Relaxed structures: In4GaSb5

Shear strain was applied to In4GaSb5 between [001] and [100]. The strain is the decrease of the right angle between them, in hundredths of a radian. Indices refer to the conventional cell of the ordered crystal (I-4). On the cubic axes of the simpler crystal in which Ga and In aren't told apart, [001] is of the type <100> and [100] is of the type <310>. Only the atoms relaxed in the strained cells.

In4GaSb5 (I-4), relaxed in PBEsol (VASP):
{"group": "I-4", "cell": {"a": 10.177, "c": 6.442}, "sites": [["Ga", "2d", 0, 0.5, 0.75], ["In", "8g", 0.1004, 0.7963, 0.2495], ["Sb", "2a", 0, 0, 0], ["Sb", "8g", 0.095, 0.3076, 0.5141]]}

In4GaSb5 (I-4), +2.25% shear strain between [001] and [100], relaxed in PBEsol (VASP):
10
Lattice="-3.2781 -5.1249 -5.0886 -3.1636 5.0524 5.0886 3.2781 5.1249 -5.0886" pbc="T T T"
In 1.644 3.042 -6.1
Ga -1.611 -0.012 -5.082
Sb -0.07 1.95 -4.132
Sb -3.141 -1.009 -3.141
In -1.567 4.056 -3.005
In -4.825 0.976 -2.062
Sb 0.159 6.049 -1.969
Sb -3.275 3.085 -0.976
In -1.581 2.063 1.034
Sb -3.163 5.043 5.078

In4GaSb5 (I-4), +4.5% shear strain between [001] and [100], relaxed in PBEsol (VASP):
10
Lattice="-3.3353 -5.1611 -5.0886 -3.1063 5.0162 5.0886 3.3353 5.1611 -5.0886" pbc="T T T"
In 1.675 3.069 -6.088
Ga -1.612 -0.025 -5.076
Sb -0.049 1.941 -4.141
Sb -3.15 -1.051 -3.151
In -1.521 4.045 -2.995
In -4.814 0.928 -2.054
Sb 0.226 6.045 -1.978
Sb -3.237 3.04 -0.985
In -1.556 2.052 1.045
Sb -3.104 5 5.068

In4GaSb5 (I-4), +6.75% shear strain between [001] and [100], relaxed in PBEsol (VASP):
10
Lattice="-3.3925 -5.1973 -5.0886 -3.0491 4.9799 5.0886 3.3925 5.1973 -5.0886" pbc="T T T"
In 1.706 3.096 -6.077
Ga -1.613 -0.038 -5.071
Sb -0.028 1.933 -4.15
Sb -3.16 -1.093 -3.161
In -1.474 4.034 -2.985
In -4.803 0.881 -2.044
Sb 0.293 6.04 -1.988
Sb -3.2 2.996 -0.993
In -1.53 2.041 1.056
Sb -3.046 4.955 5.059

In4GaSb5 (I-4), +6.75% shear strain between [001] and [100], relaxed in r2SCAN (VASP):
10
Lattice="-3.4089 -5.2235 -5.1142 -3.0638 5.005 5.1142 3.4089 5.2235 -5.1142" pbc="T T T"
In 1.714 3.111 -6.107
Ga -1.622 -0.042 -5.102
Sb -0.029 1.939 -4.172
Sb -3.173 -1.095 -3.175
In -1.482 4.052 -3.004
In -4.827 0.886 -2.054
Sb 0.293 6.07 -1.996
Sb -3.213 3.012 -0.996
In -1.536 2.054 1.064
Sb -3.063 4.983 5.086
